Relaxed structures: HfSe2

Films of HfSe2 with (001) faces were cut to different thicknesses. Each has the bulk's composition, and bare surfaces. The in-plane lattice was held at the bulk's, and all atoms relaxed.

HfSe2 (P21/c), relaxed in r2SCAN:
{"group": "P2_1/c", "cell": {"a": 6.389, "b": 6.682, "c": 6.634, "beta": 98.9}, "sites": [["Hf", "4e", 0.2867, 0.0585, 0.1984], ["Se", "4e", 0.0834, 0.1338, 0.8167], ["Se", "4e", 0.4276, 0.7293, 0.9963]]}

The (001) surface of HfSe2 (P21/c), 6.6 Å film, relaxed in r2SCAN:
12
Lattice="6.3898 0 0 0 6.6817 0 0 0 18.9543" pbc="T T F"
Se 0.413 0.216 6.641
Se 4.286 4.755 7.708
Se 3.963 1.583 7.81
Hf 2.264 6.33 8.076
Se 1.113 3.913 8.627
Hf 5.553 6.59 9.086
Hf 3.441 3.249 9.868
Se 1.492 0.572 10.328
Hf 0.341 2.989 10.878
Se 5.032 4.923 11.145
Se 4.708 1.414 11.246
Se 2.192 3.556 12.314

The (001) surface of HfSe2 (P21/c), 6.6 Å film, relaxed in PBE:
12
Lattice="6.4233 0 0 0 6.6938 0 0 0 18.9543" pbc="T T F"
Se 0.419 0.205 6.624
Se 4.312 4.753 7.689
Se 4.008 1.589 7.786
Hf 2.286 6.352 8.08
Se 1.106 3.943 8.613
Hf 5.592 6.588 9.091
Hf 3.45 3.241 9.864
Se 1.513 0.596 10.341
Hf 0.333 3.005 10.874
Se 5.034 4.935 11.169
Se 4.73 1.406 11.265
Se 2.2 3.552 12.33

The (001) surface of HfSe2 (P21/c), 9.9 Å film, relaxed in r2SCAN:
18
Lattice="6.3898 0 0 0 6.6817 0 0 0 22.2613" pbc="T T F"
Se 0.413 6.081 6.515
Hf 2.565 0.128 7.465
Se 4.535 1.727 7.733
Se 3.899 4.742 7.859
Hf 5.774 6.344 9.043
Se 1.734 0.744 9.688
Se 0.751 4.048 9.742
Hf 3.168 3.027 9.887
Se 5.129 1.531 11.097
Se 4.386 5.15 11.165
Hf 6.347 3.655 12.374
Se 2.375 2.634 12.519
Se 1.392 5.937 12.573
Hf 3.741 0.338 13.219
Se 5.616 1.94 14.402
Se 4.98 4.955 14.528
Hf 0.561 6.553 14.796
Se 2.713 0.601 15.746

The (001) surface of HfSe2 (P21/c), 9.9 Å film, relaxed in PBE:
18
Lattice="6.4233 0 0 0 6.6938 0 0 0 22.2613" pbc="T T F"
Se 0.402 6.1 6.493
Hf 2.561 0.121 7.479
Se 4.54 1.731 7.7
Se 3.93 4.736 7.837
Hf 5.792 6.364 9.025
Se 1.729 0.745 9.713
Se 0.749 4.054 9.732
Hf 3.178 3.032 9.88
Se 5.153 1.533 11.092
Se 4.413 5.161 11.169
Hf 6.387 3.662 12.382
Se 2.393 2.64 12.529
Se 1.412 5.949 12.549
Hf 3.773 0.33 13.237
Se 5.635 1.958 14.424
Se 5.025 4.963 14.562
Hf 0.581 6.573 14.782
Se 2.74 0.594 15.769

The (001) surface of HfSe2 (P21/c), 13.2 Å film, relaxed in r2SCAN:
24
Lattice="6.3898 0 0 0 6.6817 0 0 0 25.5683" pbc="T T F"
Se 0.415 6.134 6.582
Hf 2.561 0.128 7.57
Se 4.521 1.736 7.771
Se 3.929 4.752 7.887
Hf 5.78 6.37 9.114
Se 1.765 0.718 9.822
Se 0.783 4.108 9.842
Hf 3.196 3.033 9.911
Se 5.168 1.558 11.13
Se 4.363 5.172 11.183
Hf 6.388 3.729 12.424
Se 2.384 2.652 12.521
Se 1.262 5.993 13.048
Hf 3.648 0.389 13.144
Se 5.673 1.831 14.385
Se 4.868 4.899 14.438
Se 2.863 0.767 15.726
Se 1.882 4.058 15.747
Hf 0.45 6.374 15.657
Hf 4.256 3.029 16.455
Se 6.108 1.411 17.681
Se 5.515 5.077 17.798
Hf 1.086 3.469 17.998
Se 3.231 2.793 18.987

The (001) surface of HfSe2 (P21/c), 13.2 Å film, relaxed in PBE:
24
Lattice="6.4233 0 0 0 6.6938 0 0 0 25.5683" pbc="T T F"
Se 0.405 6.173 6.558
Hf 2.555 0.092 7.61
Se 4.507 1.725 7.721
Se 3.986 4.731 7.854
Hf 5.8 6.396 9.096
Se 0.785 4.118 9.825
Se 1.767 0.708 9.873
Hf 3.206 3.037 9.889
Se 5.197 1.572 11.115
Se 4.387 5.188 11.18
Hf 0 3.749 12.428
Se 2.4 2.674 12.516
Hf 3.666 0.402 13.14
Se 1.265 6.02 13.052
Se 5.702 1.841 14.389
Se 4.892 4.919 14.454
Se 2.881 0.771 15.744
Se 1.899 4.055 15.696
Hf 0.46 6.384 15.68
Hf 4.288 3.049 16.472
Se 6.103 1.385 17.714
Se 5.582 5.072 17.848
Hf 1.11 3.439 17.958
Se 3.261 2.826 19.01
